Relaxed structures: PtPdGeSi

In PtPdGeSi, every Pd atom was replaced by Co, Ni, Ru or Ir. Each began in the structure of PtPdGeSi, and the atoms and the lattice relaxed within its symmetry.

PtPdGeSi (Pm), relaxed in BLYP (SIESTA):
{"group": "Pm", "cell": {"a": 6.058, "b": 3.619, "c": 6.339, "beta": 90.06}, "sites": [["Ge", "1a", 0.6949, 0, 0.9241], ["Ge", "1b", 0.8035, 0.5, 0.4195], ["Pd", "1b", 0.0214, 0.5, 0.7963], ["Pd", "1b", 0.4896, 0.5, 0.7029], ["Pt", "1a", 0.0131, 0, 0.1901], ["Pt", "1a", 0.4803, 0, 0.3068], ["Si", "1a", 0.1896, 0, 0.5753], ["Si", "1b", 0.3075, 0.5, 0.0848]]}

PtCoGeSi (Pm), relaxed in r2SCAN (VASP):
{"group": "Pm", "cell": {"a": 5.357, "b": 3.441, "c": 6.018, "beta": 90.61}, "sites": [["Co", "1b", 0.0058, 0.5, 0.2049], ["Co", "1b", 0.4872, 0.5, 0.2947], ["Ge", "1a", 0.685, 0, 0.1052], ["Ge", "1b", 0.821, 0.5, 0.5546], ["Pt", "1a", 0.0026, 0, 0.8186], ["Pt", "1a", 0.49, 0, 0.6884], ["Si", "1a", 0.1922, 0, 0.3913], ["Si", "1b", 0.3161, 0.5, 0.9423]]}

PtCoGeSi (Pm), relaxed in BLYP (SIESTA):
{"group": "Pm", "cell": {"a": 5.525, "b": 3.546, "c": 6.238, "beta": 90.97}, "sites": [["Co", "1b", 0.0115, 0.5, 0.2112], ["Co", "1b", 0.4885, 0.5, 0.2882], ["Ge", "1a", 0.6914, 0, 0.1095], ["Ge", "1b", 0.817, 0.5, 0.5574], ["Pt", "1a", 0.4814, 0, 0.6879], ["Pt", "1a", 0.998, 0, 0.8229], ["Si", "1a", 0.202, 0, 0.3842], ["Si", "1b", 0.3101, 0.5, 0.9387]]}

PtNiGeSi (Pm), relaxed in r2SCAN (VASP):
{"group": "Pm", "cell": {"a": 5.475, "b": 3.492, "c": 5.926, "beta": 90.41}, "sites": [["Ge", "1a", 0.684, 0, 0.1052], ["Ge", "1b", 0.8197, 0.5, 0.5589], ["Ni", "1b", 0.012, 0.5, 0.1993], ["Ni", "1b", 0.4805, 0.5, 0.3001], ["Pt", "1a", 0.0061, 0, 0.8207], ["Pt", "1a", 0.4913, 0, 0.6849], ["Si", "1a", 0.188, 0, 0.3974], ["Si", "1b", 0.3184, 0.5, 0.9334]]}

PtNiGeSi (Pm), relaxed in BLYP (SIESTA):
{"group": "Pm", "cell": {"a": 5.699, "b": 3.593, "c": 6.122, "beta": 90.54}, "sites": [["Ge", "1a", 0.6903, 0, 0.1078], ["Ge", "1b", 0.8132, 0.5, 0.5606], ["Ni", "1b", 0.0207, 0.5, 0.2058], ["Ni", "1b", 0.4797, 0.5, 0.2936], ["Pt", "1a", 0.0041, 0, 0.8234], ["Pt", "1a", 0.4841, 0, 0.6858], ["Si", "1a", 0.1966, 0, 0.3937], ["Si", "1b", 0.3113, 0.5, 0.9293]]}

PtRuGeSi (Pm), relaxed in r2SCAN (VASP):
{"group": "Pm", "cell": {"a": 5.728, "b": 3.234, "c": 6.399, "beta": 90.09}, "sites": [["Ge", "1a", 0.6899, 0, 0.9291], ["Ge", "1b", 0.818, 0.5, 0.4482], ["Pt", "1a", 0.0045, 0, 0.2], ["Pt", "1a", 0.4861, 0, 0.2957], ["Ru", "1b", 0.0034, 0.5, 0.8017], ["Ru", "1b", 0.4905, 0.5, 0.6976], ["Si", "1a", 0.1914, 0, 0.5751], ["Si", "1b", 0.3162, 0.5, 0.0527]]}

PtRuGeSi (Pm), relaxed in BLYP (SIESTA):
{"group": "Pm", "cell": {"a": 5.897, "b": 3.366, "c": 6.573, "beta": 90.18}, "sites": [["Ge", "1a", 0.6954, 0, 0.0747], ["Ge", "1b", 0.8149, 0.5, 0.5547], ["Pt", "1a", 0.0004, 0, 0.8031], ["Pt", "1a", 0.477, 0, 0.7044], ["Ru", "1b", 0.0086, 0.5, 0.2027], ["Ru", "1b", 0.4937, 0.5, 0.2981], ["Si", "1a", 0.1995, 0, 0.4184], ["Si", "1b", 0.3104, 0.5, 0.944]]}

PtIrGeSi (Pm), relaxed in r2SCAN (VASP):
{"group": "Pm", "cell": {"a": 5.535, "b": 3.605, "c": 6.134, "beta": 90.17}, "sites": [["Ge", "1a", 0.6857, 0, 0.0889], ["Ge", "1b", 0.8197, 0.5, 0.5744], ["Ir", "1b", 0.0073, 0.5, 0.2023], ["Ir", "1b", 0.4949, 0.5, 0.2987], ["Pt", "1a", 0.0007, 0, 0.8049], ["Pt", "1a", 0.4857, 0, 0.6977], ["Si", "1a", 0.1887, 0, 0.4058], ["Si", "1b", 0.3173, 0.5, 0.9272]]}

PtIrGeSi (Pm), relaxed in BLYP (SIESTA):
{"group": "Pm", "cell": {"a": 5.705, "b": 3.718, "c": 6.349, "beta": 90.53}, "sites": [["Ge", "1a", 0.6919, 0, 0.0928], ["Ge", "1b", 0.8154, 0.5, 0.578], ["Ir", "1b", 0.0171, 0.5, 0.2087], ["Ir", "1b", 0.5019, 0.5, 0.2927], ["Pt", "1a", 0.4722, 0, 0.6965], ["Pt", "1a", 0.9927, 0, 0.81], ["Si", "1a", 0.199, 0, 0.3966], ["Si", "1b", 0.3097, 0.5, 0.9247]]}

PtCoGeSi (Pm), held on the lattice of PtPdGeSi, relaxed in r2SCAN (VASP):
{"group": "Pm", "cell": {"a": 5.722, "b": 3.574, "c": 6.114, "beta": 90.02}, "sites": [["Co", "1b", 0.0211, 0.5, 0.7879], ["Co", "1b", 0.4945, 0.5, 0.7116], ["Ge", "1a", 0.6859, 0, 0.8985], ["Ge", "1b", 0.8146, 0.5, 0.4398], ["Pt", "1a", 0.4787, 0, 0.3136], ["Pt", "1a", 0.9983, 0, 0.178], ["Si", "1a", 0.1962, 0, 0.6072], ["Si", "1b", 0.3106, 0.5, 0.0633]]}

PtCoGeSi (Pm), held on the lattice of PtPdGeSi, relaxed in PBEsol (VASP):
{"group": "Pm", "cell": {"a": 5.691, "b": 3.562, "c": 6.065, "beta": 90.0}, "sites": [["Co", "1b", 0.0156, 0.5, 0.7928], ["Co", "1b", 0.4902, 0.5, 0.7067], ["Ge", "1a", 0.6885, 0, 0.8945], ["Ge", "1b", 0.8149, 0.5, 0.4396], ["Pt", "1a", 0.0008, 0, 0.179], ["Pt", "1a", 0.4815, 0, 0.3132], ["Si", "1a", 0.1971, 0, 0.6109], ["Si", "1b", 0.3115, 0.5, 0.0634]]}

PtCoGeSi (Pm), held on the lattice of PtPdGeSi, relaxed in BLYP (SIESTA):
{"group": "Pm", "cell": {"a": 6.057, "b": 3.62, "c": 6.34, "beta": 90.06}, "sites": [["Co", "1b", 0.038, 0.5, 0.7814], ["Co", "1b", 0.4935, 0.5, 0.7182], ["Ge", "1a", 0.6903, 0, 0.895], ["Ge", "1b", 0.8095, 0.5, 0.4363], ["Pt", "1a", 0.4603, 0, 0.3149], ["Pt", "1a", 0.994, 0, 0.1644], ["Si", "1a", 0.2136, 0, 0.6207], ["Si", "1b", 0.3007, 0.5, 0.0692]]}
